Crystal record: UAgP2 (I4/mmm)

This crystal was built from UCuP2 (I4/mmm) by replacing Cu by Ag.

The geometry is from PBEsol (our DFT code, 420 eV cutoff) under symmetry constraints. Single-point runs followed with the hybrid HSE06 (our DFT code).

Computing times, on virtual CPUs of a shared AMD EPYC server
Method | k-points | One run
PBEsol (our DFT code) | 10×10×10 | 1.8 min on 2 CPUs
r2SCAN (VASP) | 10×10×10 | not given
HSE06 (our DFT code) | 8×8×8 | 11 min on 16 CPUs
HISS (our DFT code) | 8×8×8 | 15 min on 16 CPUs
One run is the wall time to compute the 8-atom cell from scratch, at fixed geometry with those k-points, plus any analysis of its bands, orbitals and charges, which differs between methods.

The formation energy's elemental references include orthorhombic P. In compounds of U, Np and Pu the orbital moment opposes the spin and is usually the larger, so a spin moment doesn't compare with a measured moment. Several 5f metals to which DFT gives moments, such as δ-Pu and UAl2, really have no magnetic order. Spin-orbit coupling is strong in a 5f shell, and a method leaves it out unless its name or settings say otherwise. PBEsol: Without a Hubbard U, the 5f levels lie too near the Fermi level, and PBEsol's volumes for magnetic 5f compounds are typically 4 to 5% below the measured ones. HSE06: A partly filled 5f shell can settle in one of several states, which need not be the lowest, nor the same in every cell. HSE06 tends to make a metal's bands too wide and its moments too large, so a GGA is often nearer to measurement. Bulk UAgP2 was computed with parallel spins. At its relaxed geometry under PBEsol, the lower of two antiparallel starts ends about 20 meV per magnetic atom higher, and no other order was tried.

The crystal is tetragonal, I4/mmm (No. 139), with a = 3.832 Å, c = 18.832 Å. Its sites are P 4c (0, 1/2, 0), 4e (0, 0, 0.3504); Ag 4d (0, 1/2, 1/4); U 4e (0, 0, 0.1028).

At 0 K, the machine-learned potential PET-OMat-S finds it unstable, with imaginary vibration in a supercell of 32 atoms (down to 40i cm⁻¹).

Formation energy (eV/atom): PBEsol gives −0.529
Spin moment per atom (μB): PBEsol gives 0.38, HSE06 gives 0.51
Volume per atom (Å³): PBEsol gives 17.28
Bulk modulus (GPa): PBEsol gives 117

It has no band gap in PBEsol, and the states at the Fermi level are mainly U f. It has none in HSE06 or HISS either.